Relaxed structures: Ag2SnAsSe4

Superlattices of Ag2SnAsSe4 and Ag2SnAsS4 were built with (001) interfaces. Each has n planes of Se and then n of S, and n was varied. Indices refer to the conventional cell of the ordered crystal (P1). Each stands free: its atoms and lattice relaxed, so the two kinds of layer share one in-plane lattice. The two pure crystals are given unstrained, in the same structure.

Ag2SnAsSe4 (P1), relaxed in PBEsol (VASP):
8
Lattice="3.9838 0.0125 -0.0277 1.9986 6.515 0.0175 0.0665 1.1189 6.7077" pbc="T T T"
Se 1.801 1.848 0.6
Sn 3.887 3.604 1.537
Se 1.79 5.519 2.527
As 2.033 0.736 3.308
Se 3.76 2.442 4.062
Ag 1.995 4.294 4.955
Se 4.073 6.119 5.63
Ag 4.014 1.139 6.643

Ag2SnAsSe2S2 (P1), 1 + 1 superlattice, relaxed in PBEsol (VASP):
8
Lattice="3.9377 -0.0059 0.0024 -0.0307 6.6342 0.0095 -1.9403 -1.0676 6.2612" pbc="T T T"
As 1.993 3.305 0.117
Se -0.256 2.287 1.677
Se 1.747 5.737 1.688
Sn -0.128 4.554 3.282
Ag 1.935 1.169 3.416
S 1.69 3.32 4.913
S 0.052 0.243 4.972
Ag 1.968 -1.036 6.19

Ag2SnAsSe2S2 (P1), 2 + 2 superlattice, relaxed in r2SCAN (VASP):
16
Lattice="3.9994 -0.0576 -0.0836 -0.1186 7.0044 0.2284 -0.186 -1.8487 12.852" pbc="T T T"
As 2.016 3.25 0.114
Ag 3.745 6.784 0.188
Se 3.616 2.332 1.9
Se 1.615 5.977 1.988
Sn 3.726 4.57 3.288
Ag 1.943 1.025 3.541
S 1.515 3.954 5.152
S 0.17 0.677 5.349
Ag 2.025 -0.85 6.308
As 0.112 2.598 6.533
S 1.517 1.981 8.178
S 3.419 5.357 8.441
Ag -0.162 0.49 9.716
Sn 1.564 4.134 9.722
Se 3.44 2.458 11.418
Se 1.687 -0.678 11.69

Ag2SnAsSe2S2 (P1), 2 + 2 superlattice, relaxed in PBEsol (VASP):
16
Lattice="3.9156 -0.0173 -0.007 -0.0499 6.6842 0.0314 0.0366 -2.1156 12.6053" pbc="T T T"
Ag 3.878 0.016 -0.006
As 1.912 3.351 0.2
Se 1.711 5.796 1.728
Se 3.654 2.306 1.763
Sn 3.781 4.558 3.356
Ag 1.935 1.141 3.495
S 1.661 3.352 4.989
S 0.061 0.264 5.12
As 0.09 2.225 6.421
Ag 1.919 5.608 6.352
S 1.631 1.367 7.96
S 3.685 4.736 8.026
Sn 1.809 3.574 9.43
Ag 3.868 0.124 9.499
Se 3.695 2.245 11.179
Se 2.025 -0.84 11.265

Ag2SnAsS4 (P1), unstable to distortion according to a learned potential, relaxed in PBEsol (VASP):
8
Lattice="3.8651 0.0026 -0.0028 1.9214 6.2371 0.0025 0.1042 1.0453 6.4672" pbc="T T T"
Ag 3.856 0.027 -0.002
S 1.715 1.808 0.567
Sn 3.756 3.421 1.48
S 1.685 5.245 2.441
As 2.052 0.643 3.258
S 3.615 2.293 3.862
Ag 1.984 4.082 4.785
S 4.008 5.888 5.41
